Relaxed structures: VNi3

In VNi3, every Ni atom was replaced by Fe, Cu or Ru. Each began in the structure of VNi3, and the atoms and the lattice relaxed within its symmetry.

VNi3 (I4/mmm), relaxed in r2SCAN (VASP):
{"group": "I4/mmm", "cell": {"a": 3.492, "c": 7.137}, "sites": [["Ni", "2b", 0, 0, 0.5], ["Ni", "4d", 0, 0.5, 0.25], ["V", "2a", 0, 0, 0]]}

VNi3 (I4/mmm), relaxed in N12 (VASP):
{"group": "I4/mmm", "cell": {"a": 3.482, "c": 7.123}, "sites": [["Ni", "2b", 0, 0, 0.5], ["Ni", "4d", 0, 0.5, 0.25], ["V", "2a", 0, 0, 0]]}

VFe3 (I4/mmm), spin-polarized, unstable to distortion according to a learned potential, relaxed in N12 (VASP) (doubtful):
{"group": "I4/mmm", "cell": {"a": 3.361, "c": 8.003}, "sites": [["Fe", "2b", 0, 0, 0.5], ["Fe", "4d", 0, 0.5, 0.25], ["V", "2a", 0, 0, 0]]}

VCu3 (Fm-3m), relaxed in N12 (VASP):
{"group": "Fm-3m", "cell": {"a": 5.769}, "sites": [["Cu", "4b", 0, 0, 0.5], ["Cu", "8c", 0.25, 0.25, 0.25], ["V", "4a", 0, 0, 0]]}

VRu3 (I4/mmm), relaxed in r2SCAN (VASP):
{"group": "I4/mmm", "cell": {"a": 3.763, "c": 7.641}, "sites": [["Ru", "2b", 0, 0, 0.5], ["Ru", "4d", 0, 0.5, 0.25], ["V", "2a", 0, 0, 0]]}

VRu3 (I4/mmm), relaxed in PBEsol (Quantum ESPRESSO):
{"group": "I4/mmm", "cell": {"a": 3.741, "c": 7.58}, "sites": [["Ru", "2b", 0, 0, 0.5], ["Ru", "4d", 0, 0.5, 0.25], ["V", "2a", 0, 0, 0]]}

VRu3 (I4/mmm), relaxed in N12 (VASP):
{"group": "I4/mmm", "cell": {"a": 3.748, "c": 7.601}, "sites": [["Ru", "2b", 0, 0, 0.5], ["Ru", "4d", 0, 0.5, 0.25], ["V", "2a", 0, 0, 0]]}

VRu3 (I4/mmm), held on the lattice of VNi3, relaxed in r2SCAN (VASP):
{"group": "I4/mmm", "cell": {"a": 3.492, "c": 7.138}, "sites": [["Ru", "2b", 0, 0, 0.5], ["Ru", "4d", 0, 0.5, 0.25], ["V", "2a", 0, 0, 0]]}

VRu3 (I4/mmm), held on the lattice of VNi3, relaxed in PBEsol (Quantum ESPRESSO):
{"group": "I4/mmm", "cell": {"a": 3.479, "c": 7.107}, "sites": [["Ru", "2b", 0, 0, 0.5], ["Ru", "4d", 0, 0.5, 0.25], ["V", "2a", 0, 0, 0]]}

VRu3 (I4/mmm), held on the lattice of VNi3, relaxed in N12 (VASP):
{"group": "I4/mmm", "cell": {"a": 3.482, "c": 7.123}, "sites": [["Ru", "2b", 0, 0, 0.5], ["Ru", "4d", 0, 0.5, 0.25], ["V", "2a", 0, 0, 0]]}
